Relaxed structures: HfZrWN3

Films of HfZrWN3 with (010) faces were cut to different thicknesses. Each has the bulk's composition, and bare surfaces. Indices refer to the conventional cell of the ordered crystal (Imm2). The in-plane lattice was held at the bulk's, and all atoms relaxed.

The (010) surface of HfZrWN3 (Imm2), 4.5 Å film, relaxed in PBE (VASP):
12
Lattice="9.6443 0 0 0 3.1627 0 0 0 15.2359" pbc="T T F"
N 3.318 0.002 6.195
N 6.475 0.003 6.327
Hf 4.868 1.581 6.432
Zr 1.694 1.581 6.593
N 9.524 3.161 6.733
W 7.876 1.589 6.814
W 3.054 3.149 8.422
N 4.701 1.577 8.503
Zr 6.516 3.157 8.643
Hf 0.046 3.157 8.804
N 1.652 1.573 8.909
N 8.141 1.574 9.041

The (010) surface of HfZrWN3 (Imm2), 6.7 Å film, relaxed in PBE (VASP):
18
Lattice="9.6443 0 0 0 3.1627 0 0 0 17.4719" pbc="T T F"
N 6.465 3.159 6.346
N 3.282 3.159 6.402
N 9.549 3.159 6.453
Zr 1.625 1.577 6.591
Hf 4.847 1.577 6.616
W 7.941 1.578 6.636
N 1.59 1.577 8.736
N 4.766 1.577 8.736
N 8.163 1.577 8.736
W 3.157 3.159 8.736
Zr 6.547 3.159 8.736
Hf 9.625 3.159 8.736
W 7.941 1.577 10.836
Zr 1.625 1.577 10.881
Hf 4.847 1.577 10.856
N 9.549 3.159 11.019
N 3.282 3.159 11.07
N 6.465 3.159 11.126

The (010) surface of HfZrWN3 (Imm2), 8.9 Å film, relaxed in PBE (VASP):
24
Lattice="9.6443 0 0 0 3.1627 0 0 0 19.7078" pbc="T T F"
N 3.285 3.158 6.257
N 6.434 3.159 6.255
Hf 4.84 1.577 6.479
Zr 1.65 1.576 6.608
N 9.544 3.158 6.604
W 7.868 1.578 6.716
W 3.088 3.158 8.53
N 4.767 1.577 8.586
Zr 6.558 3.158 8.596
N 1.603 1.576 8.81
Hf 0.029 3.158 8.792
N 8.2 1.576 8.889
N 3.378 3.158 10.819
Hf 4.851 1.577 10.916
N 6.425 3.158 10.898
Zr 1.736 1.576 11.112
N 9.59 3.158 11.122
W 7.911 1.577 11.178
W 3.046 3.156 12.992
N 4.722 1.576 13.104
Zr 6.473 3.158 13.1
Hf 0.017 3.158 13.229
N 1.612 1.576 13.453
N 8.107 1.576 13.451
